Relaxed structures: Sn2SSe3

In a sheet of Sn2SSe3, every Sn atom was replaced by Ti, Ge, Zr or W. Each began in the structure of Sn2SSe3, and the atoms and the in-plane lattice relaxed within its symmetry.

A sheet of Sn2SSe3, relaxed in PBE (VASP):
12
Lattice="3.8289 0 0 0 13.2349 0 0 0 16.3149" pbc="T T F"
Se 0 1.115 6.475
Se 1.914 4.5 6.527
Se 1.914 10.978 6.574
S 0 7.742 6.791
Sn 1.914 0.034 8.101
Sn 0 3.318 8.098
Sn 1.914 6.642 8.217
Sn 0 9.925 8.213
S 1.914 2.217 9.524
Se 0 12.216 9.741
Se 0 5.459 9.788
Se 1.914 8.844 9.84

A sheet of Sn2SSe3, relaxed in RPBE (SIESTA):
12
Lattice="3.9046 0 0 0 13.4912 0 0 0 16.3149" pbc="T T F"
Se 0 1.135 6.442
Se 1.952 4.595 6.503
Se 1.952 11.185 6.556
S 0 7.892 6.787
Sn 1.952 0.036 8.093
Sn 0 3.381 8.086
Sn 1.952 6.771 8.229
Sn 0 10.116 8.222
S 1.952 2.26 9.528
Se 0 5.558 9.812
Se 0 12.458 9.759
Se 1.952 9.017 9.873

A sheet of Ti2SSe3, relaxed in PBE (VASP):
12
Lattice="3.5066 0 0 0 12.15 0 0 0 16.2646" pbc="T T F"
Se 0 1.024 6.533
Se 1.753 4.096 6.557
Se 1.753 10.123 6.584
S 0 7.093 6.79
Ti 1.753 0.045 8.122
Ti 0 3.039 8.14
Ti 1.753 6.104 8.125
Ti 0 9.098 8.143
S 1.753 2.049 9.475
Se 0 5.047 9.708
Se 1.753 8.119 9.732
Se 0 11.17 9.681

A sheet of Ti2SSe3, relaxed in RPBE (SIESTA):
12
Lattice="3.5757 0 0 0 12.3727 0 0 0 16.2646" pbc="T T F"
Se 0 1.042 6.497
Se 1.788 4.186 6.531
Se 1.788 10.292 6.57
S 0 7.222 6.809
Ti 1.788 0.049 8.109
Ti 0 3.093 8.13
Ti 1.788 6.218 8.135
Ti 0 9.261 8.155
S 1.788 2.088 9.455
Se 0 5.124 9.734
Se 0 11.391 9.695
Se 1.788 8.269 9.768

A sheet of Ge2SSe3, relaxed in PBE (VASP):
12
Lattice="3.5789 0 0 0 12.4107 0 0 0 16.1707" pbc="T T F"
Se 0 1.057 6.506
Se 1.789 4.211 6.545
Se 1.789 10.305 6.574
S 0 7.272 6.766
Ge 1.789 0.042 8.063
Ge 0 3.104 8.061
Ge 1.789 6.235 8.11
Ge 0 9.297 8.107
S 1.789 2.067 9.405
Se 0 5.128 9.626
Se 0 11.445 9.597
Se 1.789 8.282 9.664

A sheet of Ge2SSe3, relaxed in RPBE (SIESTA):
12
Lattice="3.6725 0 0 0 12.6754 0 0 0 16.1707" pbc="T T F"
Se 0 1.072 6.459
Se 1.836 4.316 6.513
Se 1.836 10.505 6.558
S 0 7.422 6.772
Ge 1.836 0.048 8.043
Ge 0 3.172 8.028
Ge 1.836 6.366 8.142
Ge 0 9.491 8.128
S 1.836 2.116 9.399
Se 0 11.709 9.613
Se 0 5.223 9.658
Se 1.836 8.466 9.712

A sheet of Zr2SSe3, relaxed in PBE (VASP):
12
Lattice="3.7713 0 0 0 13.0482 0 0 0 16.4086" pbc="T T F"
Se 0 1.097 6.555
Se 1.886 4.412 6.588
Se 1.886 10.853 6.625
S 0 7.62 6.852
Zr 1.886 0.036 8.171
Zr 0 3.267 8.187
Zr 1.886 6.552 8.221
Zr 0 9.783 8.237
S 1.886 2.199 9.557
Se 0 5.407 9.821
Se 0 12.014 9.784
Se 1.886 8.722 9.854

A sheet of Zr2SSe3, relaxed in RPBE (SIESTA):
12
Lattice="3.8131 0 0 0 13.1884 0 0 0 16.4086" pbc="T T F"
Se 0 1.108 6.529
Se 1.907 4.469 6.57
Se 1.907 10.959 6.614
S 0 7.702 6.863
Zr 1.907 0.038 8.16
Zr 0 3.301 8.182
Zr 1.907 6.624 8.227
Zr 0 9.887 8.248
S 1.907 2.222 9.546
Se 0 5.455 9.838
Se 0 12.154 9.795
Se 1.907 8.816 9.879

A sheet of W2SSe3, relaxed in PBE (VASP):
12
Lattice="3.2795 0 0 0 11.7141 0 0 0 16.3335" pbc="T T F"
Se 1.64 3.994 6.246
Se 1.64 9.668 6.298
Se 0 1.016 6.629
S 0 6.874 7.009
W 0 3.269 8.044
W 0 9.127 8.146
W 1.64 11.402 8.188
W 1.64 5.545 8.29
S 1.64 1.941 9.324
Se 1.64 7.799 9.704
Se 0 10.861 10.035
Se 0 4.821 10.088

A sheet of W2SSe3, relaxed in RPBE (SIESTA):
12
Lattice="3.3336 0 0 0 11.7744 0 0 0 16.3335" pbc="T T F"
Se 1.667 4.03 6.197
Se 1.667 9.685 6.262
Se 0 1.009 6.582
S 0 6.899 7.034
W 0 3.291 8.029
W 0 9.184 8.152
W 1.667 11.451 8.182
W 1.667 5.569 8.305
S 1.667 1.961 9.3
Se 1.667 7.851 9.751
Se 0 4.83 10.136
Se 0 10.95 10.072

A sheet of Ti2SSe3, held on the lattice of Sn2SSe3, relaxed in PBE (VASP):
12
Lattice="3.83 0 0 0 13.2343 0 0 0 16.3149" pbc="T T F"
Se 0 1.135 6.719
Se 1.915 4.464 6.716
Se 1.915 11 6.804
S 0 7.649 6.91
Ti 0 3.283 8.034
Ti 0 9.751 7.962
Ti 1.915 6.676 8.281
Ti 1.915 0.208 8.353
S 1.915 2.31 9.405
Se 0 12.193 9.511
Se 0 5.495 9.599
Se 1.915 8.824 9.596

A sheet of Ti2SSe3, held on the lattice of Sn2SSe3, relaxed in RPBE (SIESTA):
12
Lattice="3.9056 0 0 0 13.4907 0 0 0 16.3149" pbc="T T F"
Se 0 1.165 6.676
Se 1.953 4.552 6.698
Se 1.953 11.167 6.788
S 0 7.807 6.915
Ti 0 3.333 7.988
Ti 0 9.916 7.952
Ti 1.953 6.819 8.327
Ti 1.953 0.236 8.363
S 1.953 2.345 9.4
Se 0 12.475 9.527
Se 0 5.6 9.617
Se 1.953 8.987 9.639
